Relaxed structures: In3GaO6

One point defect at a time was put into In3GaO6: Ga-on-In antisite (site 2 of 3); In interstitial; Cu interstitial. The perfect cell has 40 atoms. Its lattice was held, and the atoms relaxed.

A neutral Ga-on-In antisite (site 2 of 3) in In3GaO6 (R3), 40-atom cell, relaxed in PBE (VASP):
{"group": "R3", "cell": {"a": 10.909, "c": 14.449}, "sites": [["Ga", "3a", 0, 0, 0.1469], ["Ga", "3a", 0, 0, 0.8522], ["Ga", "9b", 0.0052, 0.5022, 0.8523], ["In", "3a", 0, 0, 0.3573], ["In", "3a", 0, 0, 0.6384], ["In", "9b", 0.0001, 0.4991, 0.6384], ["In", "9b", 0.0004, 0.5, 0.1432], ["In", "9b", 0.1681, 0.83, 0.6931], ["O", "9b", 0.0023, 0.3585, 0.7527], ["O", "9b", 0.0037, 0.1867, 0.582], ["O", "9b", 0.0048, 0.858, 0.7536], ["O", "9b", 0.0054, 0.6849, 0.5826], ["O", "9b", 0.0104, 0.1543, 0.2457], ["O", "9b", 0.0203, 0.8433, 0.0906], ["O", "9b", 0.1679, 0.6928, 0.0863], ["O", "9b", 0.1722, 0.0193, 0.9146]]}

A neutral In interstitial in In3GaO6 (R3), 40-atom cell, relaxed in PBE (VASP):
{"group": "R3", "cell": {"a": 10.909, "c": 14.449}, "sites": [["Ga", "3a", 0, 0, 0.3027], ["Ga", "9b", 0.1665, 0.3349, 0.6877], ["In", "3a", 0, 0, 0.1108], ["In", "3a", 0, 0, 0.4694], ["In", "3a", 0, 0, 0.6641], ["In", "3a", 0, 0, 0.8711], ["In", "9b", 0.0055, 0.4973, 0.8584], ["In", "9b", 0.1662, 0.3342, 0.976], ["In", "9b", 0.1721, 0.8259, 0.4733], ["O", "9b", 0.0042, 0.3618, 0.2583], ["O", "9b", 0.0046, 0.185, 0.0773], ["O", "9b", 0.0047, 0.6783, 0.0743], ["O", "9b", 0.0143, 0.844, 0.5749], ["O", "9b", 0.0281, 0.1666, 0.7568], ["O", "9b", 0.149, 0.464, 0.0871], ["O", "9b", 0.155, 0.1421, 0.231], ["O", "9b", 0.1666, 0.6935, 0.5898]]}

A neutral Cu interstitial in In3GaO6 (R3), 40-atom cell, relaxed in PBE (VASP):
{"group": "R3", "cell": {"a": 10.909, "c": 14.449}, "sites": [["Cu", "3a", 0, 0, 0.4909], ["Ga", "3a", 0, 0, 0.3298], ["Ga", "9b", 0.0005, 0.5015, 0.354], ["In", "3a", 0, 0, 0.1277], ["In", "3a", 0, 0, 0.6614], ["In", "3a", 0, 0, 0.8681], ["In", "9b", 0.0006, 0.4988, 0.6421], ["In", "9b", 0.0012, 0.4999, 0.8578], ["In", "9b", 0.1679, 0.8314, 0.4733], ["O", "9b", 0.0053, 0.1876, 0.0811], ["O", "9b", 0.006, 0.361, 0.255], ["O", "9b", 0.0073, 0.6857, 0.0821], ["O", "9b", 0.019, 0.8317, 0.5883], ["O", "9b", 0.0206, 0.1653, 0.7562], ["O", "9b", 0.1447, 0.1423, 0.2475], ["O", "9b", 0.1687, 0.6932, 0.5901], ["O", "9b", 0.1731, 0.0155, 0.4124]]}
